Relaxed structures: Li7AuN2

In Li7AuN2, one N atom in 12 was replaced by C, O or Si. All runs used one cell of 60 atoms, in which the atoms and the lattice relaxed.

Li7AuN2 (Cmmm), relaxed in r2SCAN:
{"group": "Cmmm", "cell": {"a": 6.385, "b": 10.408, "c": 3.836}, "sites": [["Au", "2c", 0, 0.5, 0.5], ["Li", "2a", 0, 0, 0], ["Li", "4j", 0, 0.1917, 0.5], ["Li", "8p", 0.1908, 0.3448, 0], ["N", "4i", 0, 0.1882, 0]]}

Li7AuN2 (Cmmm), relaxed in PBEsol:
{"group": "Cmmm", "cell": {"a": 6.367, "b": 10.331, "c": 3.82}, "sites": [["Au", "2c", 0, 0.5, 0.5], ["Li", "2a", 0, 0, 0], ["Li", "4j", 0, 0.1927, 0.5], ["Li", "8p", 0.1908, 0.3462, 0], ["N", "4i", 0, 0.1889, 0]]}

Li7AuN2 (Cmmm), relaxed in r2SCAN+rVV10:
{"group": "Cmmm", "cell": {"a": 6.369, "b": 10.363, "c": 3.826}, "sites": [["Au", "2c", 0, 0.5, 0.5], ["Li", "2a", 0, 0, 0], ["Li", "4j", 0, 0.1919, 0.5], ["Li", "8p", 0.1907, 0.3453, 0], ["N", "4i", 0, 0.1883, 0]]}

Li7AuN2 (Cmmm), relaxed in HSE06:
{"group": "Cmmm", "cell": {"a": 6.362, "b": 10.466, "c": 3.832}, "sites": [["Au", "2c", 0, 0.5, 0.5], ["Li", "2a", 0, 0, 0], ["Li", "4j", 0, 0.1902, 0.5], ["Li", "8p", 0.1915, 0.3433, 0], ["N", "4i", 0, 0.1877, 0]]}

Li7AuN2 (Cmmm), relaxed in LC-ωPBE:
{"group": "Cmmm", "cell": {"a": 6.353, "b": 10.5, "c": 3.826}, "sites": [["Au", "2c", 0, 0.5, 0.5], ["Li", "2a", 0, 0, 0], ["Li", "4j", 0, 0.1889, 0.5], ["Li", "8p", 0.1916, 0.342, 0], ["N", "4i", 0, 0.1872, 0]]}

C substituting for N in Li7AuN2 (Cmmm), 1 in 12, spin-polarized, relaxed in r2SCAN:
{"group": "C2", "cell": {"a": 16.668, "b": 10.444, "c": 10.056, "beta": 117.81}, "sites": [["Au", "4c", 0.0829, 0.3342, 0.9175], ["Au", "4c", 0.087, 0.8371, 0.4175], ["Au", "4c", 0.2462, 0.3313, 0.7477], ["C", "2b", 0, 0.1419, 0.5], ["Li", "2a", 0, 0.8328, 0], ["Li", "2b", 0, 0.3436, 0.5], ["Li", "4c", 0.0628, 0.6816, 0.6285], ["Li", "4c", 0.0643, 0.9775, 0.6359], ["Li", "4c", 0.0645, 0.4894, 0.1274], ["Li", "4c", 0.0652, 0.1775, 0.125], ["Li", "4c", 0.0826, 0.6421, 0.9167], ["Li", "4c", 0.0829, 0.023, 0.9169], ["Li", "4c", 0.0833, 0.5287, 0.4161], ["Li", "4c", 0.0848, 0.1385, 0.406], ["Li", "4c", 0.1023, 0.4914, 0.706], ["Li", "4c", 0.1028, 0.1777, 0.7199], ["Li", "4c", 0.1035, 0.6788, 0.207], ["Li", "4c", 0.1053, 0.9875, 0.204], ["Li", "4c", 0.1678, 0.3335, 0.3317], ["Li", "4c", 0.1703, 0.8323, 0.8403], ["Li", "4c", 0.2284, 0.488, 0.9589], ["Li", "4c", 0.2295, 0.6783, 0.4619], ["Li", "4c", 0.2316, 0.1763, 0.9612], ["Li", "4c", 0.2325, 0.9888, 0.4591], ["Li", "4c", 0.2479, 0.6424, 0.7506], ["Li", "4c", 0.2484, 0.0258, 0.7472], ["N", "2a", 0, 0.0206, 0], ["N", "2a", 0, 0.6453, 0], ["N", "2b", 0, 0.5279, 0.5], ["N", "4c", 0.1657, 0.646, 0.8343], ["N", "4c", 0.1669, 0.5218, 0.3335], ["N", "4c", 0.1674, 0.0198, 0.8356], ["N", "4c", 0.1691, 0.1447, 0.3304]]}

C substituting for N in Li7AuN2 (Cmmm), 1 in 12, spin-polarized, relaxed in PBEsol:
{"group": "C2", "cell": {"a": 16.628, "b": 10.364, "c": 9.996, "beta": 117.84}, "sites": [["Au", "4c", 0.0809, 0.334, 0.9114], ["Au", "4c", 0.0854, 0.8383, 0.4127], ["Au", "4c", 0.2464, 0.3311, 0.747], ["C", "2b", 0, 0.1383, 0.5], ["Li", "2a", 0, 0.8332, 0], ["Li", "2b", 0, 0.3421, 0.5], ["Li", "4c", 0.0631, 0.6829, 0.6277], ["Li", "4c", 0.0651, 0.4873, 0.1264], ["Li", "4c", 0.0656, 0.9742, 0.6324], ["Li", "4c", 0.0657, 0.1798, 0.1247], ["Li", "4c", 0.0801, 0.0265, 0.9113], ["Li", "4c", 0.082, 0.6402, 0.9157], ["Li", "4c", 0.0823, 0.5286, 0.4142], ["Li", "4c", 0.0869, 0.1362, 0.4086], ["Li", "4c", 0.1031, 0.4899, 0.7056], ["Li", "4c", 0.1037, 0.6796, 0.2064], ["Li", "4c", 0.1048, 0.18, 0.7154], ["Li", "4c", 0.1066, 0.987, 0.2021], ["Li", "4c", 0.1675, 0.3334, 0.3331], ["Li", "4c", 0.1684, 0.8325, 0.8419], ["Li", "4c", 0.2285, 0.6796, 0.4617], ["Li", "4c", 0.2288, 0.487, 0.9594], ["Li", "4c", 0.2307, 0.1783, 0.9605], ["Li", "4c", 0.2329, 0.9874, 0.4584], ["Li", "4c", 0.2476, 0.6435, 0.7509], ["Li", "4c", 0.2479, 0.026, 0.7458], ["N", "2a", 0, 0.0224, 0], ["N", "2a", 0, 0.6441, 0], ["N", "2b", 0, 0.5278, 0.5], ["N", "4c", 0.1658, 0.6456, 0.8349], ["N", "4c", 0.1666, 0.0209, 0.8338], ["N", "4c", 0.1668, 0.522, 0.3334], ["N", "4c", 0.1697, 0.1442, 0.3301]]}

C substituting for N in Li7AuN2 (Cmmm), 1 in 12, spin-polarized, relaxed in r2SCAN+rVV10:
{"group": "C2", "cell": {"a": 16.623, "b": 10.397, "c": 10.028, "beta": 117.81}, "sites": [["Au", "4c", 0.0828, 0.3342, 0.9174], ["Au", "4c", 0.0872, 0.8372, 0.4179], ["Au", "4c", 0.246, 0.3313, 0.7473], ["C", "2b", 0, 0.1415, 0.5], ["Li", "2a", 0, 0.8328, 0], ["Li", "2b", 0, 0.3435, 0.5], ["Li", "4c", 0.0627, 0.6821, 0.6285], ["Li", "4c", 0.0642, 0.9767, 0.6359], ["Li", "4c", 0.0645, 0.4889, 0.1273], ["Li", "4c", 0.0652, 0.178, 0.125], ["Li", "4c", 0.0826, 0.642, 0.9168], ["Li", "4c", 0.0828, 0.0233, 0.9168], ["Li", "4c", 0.0833, 0.5289, 0.4162], ["Li", "4c", 0.085, 0.1381, 0.4062], ["Li", "4c", 0.1023, 0.4909, 0.7061], ["Li", "4c", 0.1028, 0.1782, 0.7198], ["Li", "4c", 0.1036, 0.6793, 0.2071], ["Li", "4c", 0.1054, 0.987, 0.204], ["Li", "4c", 0.1679, 0.3335, 0.3317], ["Li", "4c", 0.1705, 0.8324, 0.8403], ["Li", "4c", 0.2284, 0.4877, 0.9589], ["Li", "4c", 0.2295, 0.6787, 0.4618], ["Li", "4c", 0.2315, 0.1768, 0.961], ["Li", "4c", 0.2327, 0.9883, 0.4589], ["Li", "4c", 0.2478, 0.6421, 0.7505], ["Li", "4c", 0.2482, 0.0262, 0.7469], ["N", "2a", 0, 0.0208, 0], ["N", "2a", 0, 0.6451, 0], ["N", "2b", 0, 0.528, 0.5], ["N", "4c", 0.1657, 0.6458, 0.8344], ["N", "4c", 0.1669, 0.5219, 0.3335], ["N", "4c", 0.1673, 0.02, 0.8355], ["N", "4c", 0.1692, 0.1445, 0.3304]]}

C substituting for N in Li7AuN2 (Cmmm), 1 in 12, spin-polarized, relaxed in HSE06:
{"group": "C2", "cell": {"a": 16.636, "b": 10.505, "c": 10.038, "beta": 117.89}, "sites": [["Au", "4c", 0.0826, 0.334, 0.9172], ["Au", "4c", 0.0869, 0.8368, 0.4176], ["Au", "4c", 0.2459, 0.3312, 0.747], ["C", "2b", 0, 0.1431, 0.5], ["Li", "2a", 0, 0.8327, 0], ["Li", "2b", 0, 0.3443, 0.5], ["Li", "4c", 0.063, 0.68, 0.6289], ["Li", "4c", 0.0646, 0.9793, 0.6369], ["Li", "4c", 0.0647, 0.491, 0.1278], ["Li", "4c", 0.0655, 0.1758, 0.1253], ["Li", "4c", 0.0825, 0.6435, 0.9164], ["Li", "4c", 0.0832, 0.0212, 0.9176], ["Li", "4c", 0.0834, 0.5274, 0.4163], ["Li", "4c", 0.0842, 0.1412, 0.4051], ["Li", "4c", 0.102, 0.4931, 0.7053], ["Li", "4c", 0.1026, 0.1754, 0.7203], ["Li", "4c", 0.1033, 0.6773, 0.2063], ["Li", "4c", 0.1048, 0.9891, 0.2038], ["Li", "4c", 0.1677, 0.3337, 0.3315], ["Li", "4c", 0.1703, 0.8322, 0.8402], ["Li", "4c", 0.2286, 0.4893, 0.959], ["Li", "4c", 0.23, 0.6768, 0.4624], ["Li", "4c", 0.232, 0.1745, 0.9621], ["Li", "4c", 0.2325, 0.9904, 0.4599], ["Li", "4c", 0.2479, 0.6435, 0.7503], ["Li", "4c", 0.2486, 0.0244, 0.7478], ["N", "2a", 0, 0.0199, 0], ["N", "2a", 0, 0.6458, 0], ["N", "2b", 0, 0.5277, 0.5], ["N", "4c", 0.1656, 0.6463, 0.8341], ["N", "4c", 0.167, 0.5215, 0.3334], ["N", "4c", 0.1676, 0.019, 0.8363], ["N", "4c", 0.169, 0.1453, 0.3304]]}

C substituting for N in Li7AuN2 (Cmmm), 1 in 12, spin-polarized, relaxed in LC-ωPBE:
{"group": "C2", "cell": {"a": 16.603, "b": 10.543, "c": 10.022, "beta": 117.8}, "sites": [["Au", "4c", 0.0832, 0.3341, 0.9188], ["Au", "4c", 0.0864, 0.8355, 0.4175], ["Au", "4c", 0.2469, 0.3315, 0.7481], ["C", "2b", 0, 0.1452, 0.5], ["Li", "2a", 0, 0.8326, 0], ["Li", "2b", 0, 0.3445, 0.5], ["Li", "4c", 0.0632, 0.6787, 0.629], ["Li", "4c", 0.0644, 0.4922, 0.1281], ["Li", "4c", 0.065, 0.9819, 0.6373], ["Li", "4c", 0.0653, 0.1745, 0.1256], ["Li", "4c", 0.0826, 0.6448, 0.9165], ["Li", "4c", 0.0832, 0.1442, 0.4056], ["Li", "4c", 0.0836, 0.5264, 0.4165], ["Li", "4c", 0.0842, 0.0193, 0.9194], ["Li", "4c", 0.1019, 0.4944, 0.7047], ["Li", "4c", 0.1031, 0.1735, 0.7206], ["Li", "4c", 0.1032, 0.6759, 0.2059], ["Li", "4c", 0.104, 0.9905, 0.2045], ["Li", "4c", 0.1675, 0.3337, 0.3317], ["Li", "4c", 0.1702, 0.8321, 0.8398], ["Li", "4c", 0.2286, 0.4903, 0.9585], ["Li", "4c", 0.2304, 0.6755, 0.4621], ["Li", "4c", 0.2319, 0.9918, 0.4604], ["Li", "4c", 0.2322, 0.173, 0.9629], ["Li", "4c", 0.2483, 0.6446, 0.7501], ["Li", "4c", 0.2494, 0.0226, 0.7496], ["N", "2a", 0, 0.0194, 0], ["N", "2a", 0, 0.6461, 0], ["N", "2b", 0, 0.5272, 0.5], ["N", "4c", 0.1657, 0.6465, 0.8336], ["N", "4c", 0.167, 0.521, 0.3333], ["N", "4c", 0.1682, 0.0182, 0.8374], ["N", "4c", 0.1685, 0.1459, 0.331]]}

O substituting for N in Li7AuN2 (Cmmm), 1 in 12, relaxed in r2SCAN:
{"group": "C2", "cell": {"a": 16.591, "b": 10.385, "c": 9.944, "beta": 117.89}, "sites": [["Au", "4c", 0.0817, 0.3335, 0.9102], ["Au", "4c", 0.0826, 0.8346, 0.4167], ["Au", "4c", 0.2473, 0.3336, 0.7466], ["Li", "2a", 0, 0.8335, 0], ["Li", "2b", 0, 0.3331, 0.5], ["Li", "4c", 0.0626, 0.4881, 0.1268], ["Li", "4c", 0.0626, 0.1797, 0.1264], ["Li", "4c", 0.0635, 0.9816, 0.6265], ["Li", "4c", 0.0639, 0.6793, 0.6265], ["Li", "4c", 0.0815, 0.1346, 0.4166], ["Li", "4c", 0.0828, 0.5257, 0.4157], ["Li", "4c", 0.0832, 0.6421, 0.9155], ["Li", "4c", 0.0833, 0.0252, 0.917], ["Li", "4c", 0.103, 0.9874, 0.2068], ["Li", "4c", 0.104, 0.1791, 0.7068], ["Li", "4c", 0.1044, 0.6795, 0.2052], ["Li", "4c", 0.1047, 0.4885, 0.7075], ["Li", "4c", 0.1644, 0.3339, 0.3355], ["Li", "4c", 0.1666, 0.8335, 0.8333], ["Li", "4c", 0.229, 0.1808, 0.9587], ["Li", "4c", 0.2302, 0.9873, 0.4601], ["Li", "4c", 0.231, 0.489, 0.9611], ["Li", "4c", 0.2315, 0.6792, 0.4587], ["Li", "4c", 0.2489, 0.1436, 0.2512], ["Li", "4c", 0.2492, 0.5235, 0.2493], ["N", "2a", 0, 0.0214, 0], ["N", "2a", 0, 0.6458, 0], ["N", "2b", 0, 0.5194, 0.5], ["N", "4c", 0.164, 0.0227, 0.8277], ["N", "4c", 0.1646, 0.1459, 0.3351], ["N", "4c", 0.1664, 0.5221, 0.3334], ["N", "4c", 0.168, 0.6463, 0.834], ["O", "2b", 0, 0.1459, 0.5]]}

O substituting for N in Li7AuN2 (Cmmm), 1 in 12, relaxed in PBEsol:
{"group": "C2", "cell": {"a": 16.533, "b": 10.319, "c": 9.909, "beta": 117.83}, "sites": [["Au", "4c", 0.0819, 0.3338, 0.9112], ["Au", "4c", 0.0825, 0.8338, 0.4167], ["Au", "4c", 0.2474, 0.3338, 0.7473], ["Li", "2a", 0, 0.8335, 0], ["Li", "2b", 0, 0.3329, 0.5], ["Li", "4c", 0.0627, 0.1808, 0.1265], ["Li", "4c", 0.0627, 0.487, 0.1268], ["Li", "4c", 0.0635, 0.9812, 0.6264], ["Li", "4c", 0.0639, 0.6803, 0.6265], ["Li", "4c", 0.0815, 0.1339, 0.4169], ["Li", "4c", 0.0828, 0.5267, 0.4158], ["Li", "4c", 0.0831, 0.6413, 0.9154], ["Li", "4c", 0.0834, 0.026, 0.9172], ["Li", "4c", 0.103, 0.9863, 0.2067], ["Li", "4c", 0.1038, 0.1803, 0.7065], ["Li", "4c", 0.1044, 0.6806, 0.2052], ["Li", "4c", 0.1046, 0.4874, 0.7075], ["Li", "4c", 0.1644, 0.3339, 0.3355], ["Li", "4c", 0.1665, 0.8335, 0.8332], ["Li", "4c", 0.2291, 0.1818, 0.9589], ["Li", "4c", 0.2301, 0.9861, 0.4602], ["Li", "4c", 0.2311, 0.4878, 0.9613], ["Li", "4c", 0.2314, 0.6803, 0.4588], ["Li", "4c", 0.249, 0.1427, 0.2512], ["Li", "4c", 0.2492, 0.5243, 0.2491], ["N", "2a", 0, 0.022, 0], ["N", "2a", 0, 0.6451, 0], ["N", "2b", 0, 0.5199, 0.5], ["N", "4c", 0.1641, 0.0235, 0.8278], ["N", "4c", 0.1646, 0.1451, 0.335], ["N", "4c", 0.1664, 0.5228, 0.3334], ["N", "4c", 0.168, 0.6456, 0.8339], ["O", "2b", 0, 0.1453, 0.5]]}

O substituting for N in Li7AuN2 (Cmmm), 1 in 12, relaxed in r2SCAN+rVV10:
{"group": "C2", "cell": {"a": 16.545, "b": 10.341, "c": 9.917, "beta": 117.89}, "sites": [["Au", "4c", 0.0817, 0.3336, 0.9104], ["Au", "4c", 0.0826, 0.8343, 0.4166], ["Au", "4c", 0.2474, 0.3337, 0.7466], ["Li", "2a", 0, 0.8335, 0], ["Li", "2b", 0, 0.3328, 0.5], ["Li", "4c", 0.0626, 0.4877, 0.1267], ["Li", "4c", 0.0627, 0.1801, 0.1264], ["Li", "4c", 0.0634, 0.9815, 0.6262], ["Li", "4c", 0.0638, 0.6796, 0.6264], ["Li", "4c", 0.0814, 0.1342, 0.4167], ["Li", "4c", 0.0828, 0.5259, 0.4157], ["Li", "4c", 0.0831, 0.6419, 0.9154], ["Li", "4c", 0.0833, 0.0254, 0.917], ["Li", "4c", 0.103, 0.987, 0.2068], ["Li", "4c", 0.1039, 0.1796, 0.7066], ["Li", "4c", 0.1044, 0.6799, 0.2053], ["Li", "4c", 0.1047, 0.488, 0.7076], ["Li", "4c", 0.1643, 0.3339, 0.3356], ["Li", "4c", 0.1666, 0.8335, 0.8331], ["Li", "4c", 0.229, 0.1812, 0.9586], ["Li", "4c", 0.2302, 0.9869, 0.4601], ["Li", "4c", 0.2311, 0.4886, 0.9611], ["Li", "4c", 0.2315, 0.6796, 0.4586], ["Li", "4c", 0.2489, 0.1435, 0.2512], ["Li", "4c", 0.2492, 0.5236, 0.2493], ["N", "2a", 0, 0.0215, 0], ["N", "2a", 0, 0.6457, 0], ["N", "2b", 0, 0.5194, 0.5], ["N", "4c", 0.164, 0.023, 0.8277], ["N", "4c", 0.1646, 0.1457, 0.3351], ["N", "4c", 0.1664, 0.5223, 0.3334], ["N", "4c", 0.168, 0.6461, 0.834], ["O", "2b", 0, 0.1456, 0.5]]}

O substituting for N in Li7AuN2 (Cmmm), 1 in 12, relaxed in HSE06:
{"group": "C2", "cell": {"a": 16.56, "b": 10.443, "c": 9.923, "beta": 117.96}, "sites": [["Au", "4c", 0.082, 0.3334, 0.9106], ["Au", "4c", 0.0829, 0.8346, 0.4172], ["Au", "4c", 0.247, 0.3336, 0.7462], ["Li", "2a", 0, 0.8334, 0], ["Li", "2b", 0, 0.334, 0.5], ["Li", "4c", 0.0628, 0.4897, 0.1274], ["Li", "4c", 0.0629, 0.1781, 0.1269], ["Li", "4c", 0.064, 0.9822, 0.6275], ["Li", "4c", 0.0641, 0.6779, 0.627], ["Li", "4c", 0.0815, 0.1371, 0.4167], ["Li", "4c", 0.083, 0.5245, 0.416], ["Li", "4c", 0.0833, 0.6436, 0.9157], ["Li", "4c", 0.0834, 0.0235, 0.9174], ["Li", "4c", 0.1025, 0.9889, 0.2066], ["Li", "4c", 0.1039, 0.1771, 0.7066], ["Li", "4c", 0.104, 0.6779, 0.2049], ["Li", "4c", 0.1044, 0.4901, 0.7071], ["Li", "4c", 0.165, 0.3339, 0.3354], ["Li", "4c", 0.167, 0.8333, 0.8334], ["Li", "4c", 0.2294, 0.1792, 0.9591], ["Li", "4c", 0.2303, 0.9889, 0.4607], ["Li", "4c", 0.2314, 0.4906, 0.9615], ["Li", "4c", 0.2316, 0.6776, 0.4591], ["Li", "4c", 0.2488, 0.1447, 0.2512], ["Li", "4c", 0.2491, 0.5223, 0.2491], ["N", "2a", 0, 0.0209, 0], ["N", "2a", 0, 0.6462, 0], ["N", "2b", 0, 0.5193, 0.5], ["N", "4c", 0.1641, 0.0221, 0.8279], ["N", "4c", 0.1645, 0.1463, 0.3351], ["N", "4c", 0.1664, 0.5216, 0.3334], ["N", "4c", 0.1681, 0.6467, 0.834], ["O", "2b", 0, 0.147, 0.5]]}
